Relaxed structures: LiF

In LiF, one Li atom in 16 was replaced by Na, Ag or Cd. All runs used one cell of 32 atoms, in which the atoms and the lattice relaxed.

Na substituting for Li in LiF (Fm-3m), 1 in 16, relaxed in PBEsol (ABINIT):
{"group": "Im-3m", "cell": {"a": 8.103}, "sites": [["F", "8c", 0.25, 0.25, 0.25], ["F", "12d", 0, 0.25, 0.5], ["F", "12e", 0, 0, 0.2641], ["Li", "6b", 0, 0, 0.5], ["Li", "24h", 0, 0.2537, 0.2537], ["Na", "2a", 0, 0, 0]]}

Ag substituting for Li in LiF (Fm-3m), 1 in 16, relaxed in PBEsol (ABINIT):
{"group": "Im-3m", "cell": {"a": 8.218}, "sites": [["Ag", "2a", 0, 0, 0], ["F", "8c", 0.25, 0.25, 0.25], ["F", "12d", 0, 0.25, 0.5], ["F", "12e", 0, 0, 0.2775], ["Li", "6b", 0, 0, 0.5], ["Li", "24h", 0, 0.2559, 0.2559]]}

Cd substituting for Li in LiF (Fm-3m), 1 in 16, spin-polarized, relaxed in PBEsol (ABINIT):
{"group": "Im-3m", "cell": {"a": 8.29}, "sites": [["Cd", "2a", 0, 0, 0], ["F", "8c", 0.25, 0.25, 0.25], ["F", "12d", 0, 0.25, 0.5], ["F", "12e", 0, 0, 0.2807], ["Li", "6b", 0, 0, 0.5], ["Li", "24h", 0, 0.2581, 0.2581]]}
